Relaxed structures: Ta2IrCo2

In Ta2IrCo2, a fraction x of the Ta atoms was replaced by V. Every composition used one cell of 10 atoms with 4 of these sites, and the atoms and the lattice relaxed.

Ta2IrCo2 (P4/mbm), relaxed in PBEsol (VASP):
{"group": "P4/mbm", "cell": {"a": 6.738, "c": 3.008}, "sites": [["Co", "4h", 0.1253, 0.3747, 0.5], ["Ir", "2b", 0, 0, 0.5], ["Ta", "4g", 0.1765, 0.6765, 0]]}

Ta3VIr2Co4 (Amm2), relaxed in PBEsol (VASP):
{"group": "Amm2", "cell": {"a": 2.962, "b": 9.548, "c": 9.371}, "sites": [["Co", "2b", 0.5, 0, 0.1191], ["Co", "2b", 0.5, 0, 0.8602], ["Co", "4e", 0.5, 0.1226, 0.5113], ["Ir", "4e", 0.5, 0.246, 0.2522], ["Ta", "2a", 0, 0, 0.3256], ["Ta", "4d", 0, 0.1766, 0.9962], ["V", "2a", 0, 0, 0.6756]]}

TaVIrCo2 (Cmmm), relaxed in PBEsol (VASP):
{"group": "Cmmm", "cell": {"a": 9.266, "b": 9.525, "c": 2.905}, "sites": [["Co", "4h", 0.1335, 0, 0.5], ["Co", "4j", 0, 0.3799, 0.5], ["Ir", "4f", 0.25, 0.25, 0.5], ["Ta", "4i", 0, 0.1764, 0], ["V", "4g", 0.1742, 0.5, 0]]}

TaV3Ir2Co4 (Amm2), relaxed in PBEsol (VASP):
{"group": "Amm2", "cell": {"a": 2.839, "b": 9.273, "c": 9.386}, "sites": [["Co", "2b", 0.5, 0, 0.3682], ["Co", "2b", 0.5, 0, 0.6146], ["Co", "4e", 0.5, 0.1298, 0.0091], ["Ir", "4e", 0.5, 0.2498, 0.2527], ["Ta", "2a", 0, 0, 0.8245], ["V", "2a", 0, 0, 0.1763], ["V", "4d", 0, 0.1751, 0.4963]]}

V2IrCo2 (P4/mbm), relaxed in PBEsol (VASP):
{"group": "P4/mbm", "cell": {"a": 6.548, "c": 2.765}, "sites": [["Co", "4h", 0.1267, 0.3733, 0.5], ["Ir", "2b", 0, 0, 0.5], ["V", "4g", 0.1753, 0.6753, 0]]}
